Relaxed structures: Ti8MoRh23

A second Mo atom was put on Rh sites at different distances from the first, in Mo-doped TiRh3. All runs used one cell of 32 atoms, in which the atoms and the lattice relaxed.

Ti8MoRh23 (P4/mmm), relaxed in r2SCAN:
{"group": "P4/mmm", "cell": {"a": 7.703, "c": 7.581}, "sites": [["Mo", "1a", 0, 0, 0], ["Rh", "1b", 0, 0, 0.5], ["Rh", "1c", 0.5, 0.5, 0], ["Rh", "1d", 0.5, 0.5, 0.5], ["Rh", "2e", 0, 0.5, 0.5], ["Rh", "2f", 0, 0.5, 0], ["Rh", "8s", 0, 0.2496, 0.2417], ["Rh", "8t", 0.249, 0.5, 0.2532], ["Ti", "4j", 0.2645, 0.2645, 0], ["Ti", "4k", 0.247, 0.247, 0.5]]}

Ti8MoRh23 (P4/mmm), relaxed in PBEsol:
{"group": "P4/mmm", "cell": {"a": 7.653, "c": 7.549}, "sites": [["Mo", "1a", 0, 0, 0], ["Rh", "1b", 0, 0, 0.5], ["Rh", "1c", 0.5, 0.5, 0], ["Rh", "1d", 0.5, 0.5, 0.5], ["Rh", "2e", 0, 0.5, 0.5], ["Rh", "2f", 0, 0.5, 0], ["Rh", "8s", 0, 0.2498, 0.243], ["Rh", "8t", 0.2491, 0.5, 0.2528], ["Ti", "4j", 0.2628, 0.2628, 0], ["Ti", "4k", 0.2476, 0.2476, 0.5]]}

Ti4MoRh11 (Amm2), close pair, relaxed in r2SCAN:
{"group": "Amm2", "cell": {"a": 7.759, "b": 10.782, "c": 10.826}, "sites": [["Mo", "4d", 0, 0.1226, 0.8809], ["Rh", "4c", 0.2478, 0, 0.2523], ["Rh", "4c", 0.2481, 0, 0.7549], ["Rh", "4d", 0, 0.1224, 0.1218], ["Rh", "4d", 0, 0.1282, 0.629], ["Rh", "4d", 0, 0.129, 0.3724], ["Rh", "4e", 0.5, 0.1232, 0.6242], ["Rh", "4e", 0.5, 0.1244, 0.3761], ["Rh", "4e", 0.5, 0.1255, 0.8726], ["Rh", "4e", 0.5, 0.127, 0.1267], ["Rh", "8f", 0.2509, 0.2479, 0.9957], ["Ti", "4c", 0.2461, 0, 0.5023], ["Ti", "4c", 0.2749, 0, 0.0102], ["Ti", "8f", 0.2596, 0.2455, 0.2426]]}

Ti4MoRh11 (Amm2), close pair, relaxed in PBEsol:
{"group": "Amm2", "cell": {"a": 7.706, "b": 10.725, "c": 10.77}, "sites": [["Mo", "4e", 0.5, 0.122, 0.8801], ["Rh", "4c", 0.251, 0, 0.7539], ["Rh", "4c", 0.2519, 0, 0.2523], ["Rh", "4d", 0, 0.1234, 0.6241], ["Rh", "4d", 0, 0.1245, 0.3759], ["Rh", "4d", 0, 0.1256, 0.8729], ["Rh", "4d", 0, 0.1268, 0.1267], ["Rh", "4e", 0.5, 0.1227, 0.1225], ["Rh", "4e", 0.5, 0.1278, 0.6283], ["Rh", "4e", 0.5, 0.1288, 0.3726], ["Rh", "8f", 0.2492, 0.2481, 0.9962], ["Ti", "4c", 0.227, 0, 0.0098], ["Ti", "4c", 0.2534, 0, 0.5018], ["Ti", "8f", 0.2414, 0.2458, 0.2435]]}

Ti4MoRh11 (P4/mmm), middle pair, relaxed in r2SCAN:
{"group": "P4/mmm", "cell": {"a": 7.726, "c": 3.785}, "sites": [["Mo", "1a", 0, 0, 0], ["Rh", "1c", 0.5, 0.5, 0], ["Rh", "2f", 0, 0.5, 0], ["Rh", "4m", 0, 0.2505, 0.5], ["Rh", "4o", 0.2489, 0.5, 0.5], ["Ti", "4j", 0.2576, 0.2576, 0]]}

Ti4MoRh11 (P4/mmm), middle pair, relaxed in PBEsol:
{"group": "P4/mmm", "cell": {"a": 7.68, "c": 3.767}, "sites": [["Mo", "1a", 0, 0, 0], ["Rh", "1c", 0.5, 0.5, 0], ["Rh", "2f", 0, 0.5, 0], ["Rh", "4m", 0, 0.2505, 0.5], ["Rh", "4o", 0.249, 0.5, 0.5], ["Ti", "4j", 0.2574, 0.2574, 0]]}

Ti4MoRh11 (Ama2), far pair, relaxed in r2SCAN:
{"group": "Ama2", "cell": {"a": 7.753, "b": 10.791, "c": 10.822}, "sites": [["Mo", "4b", 0.25, 0.375, 0.3684], ["Rh", "4a", 0, 0, 0.2544], ["Rh", "4a", 0, 0, 0.7545], ["Rh", "4b", 0.25, 0.1211, 0.8785], ["Rh", "4b", 0.25, 0.1235, 0.6239], ["Rh", "4b", 0.25, 0.1263, 0.127], ["Rh", "4b", 0.25, 0.1299, 0.3731], ["Rh", "4b", 0.25, 0.3717, 0.1274], ["Rh", "4b", 0.25, 0.3755, 0.8755], ["Rh", "4b", 0.25, 0.3776, 0.6223], ["Rh", "8c", 0.0007, 0.2472, 0.9966], ["Ti", "4a", 0, 0, 0.0137], ["Ti", "4a", 0, 0, 0.5012], ["Ti", "8c", 0.015, 0.2551, 0.7435]]}

Ti4MoRh11 (Ama2), far pair, relaxed in PBEsol:
{"group": "Ama2", "cell": {"a": 7.701, "b": 10.736, "c": 10.762}, "sites": [["Mo", "4b", 0.25, 0.3749, 0.3696], ["Rh", "4a", 0, 0, 0.2539], ["Rh", "4a", 0, 0, 0.754], ["Rh", "4b", 0.25, 0.1216, 0.878], ["Rh", "4b", 0.25, 0.1236, 0.624], ["Rh", "4b", 0.25, 0.1262, 0.1267], ["Rh", "4b", 0.25, 0.1291, 0.3732], ["Rh", "4b", 0.25, 0.3721, 0.127], ["Rh", "4b", 0.25, 0.3755, 0.8755], ["Rh", "4b", 0.25, 0.3774, 0.6226], ["Rh", "8c", 0.0007, 0.2476, 0.9968], ["Ti", "4a", 0, 0, 0.0125], ["Ti", "4a", 0, 0, 0.5009], ["Ti", "8c", 0.0131, 0.2546, 0.7442]]}
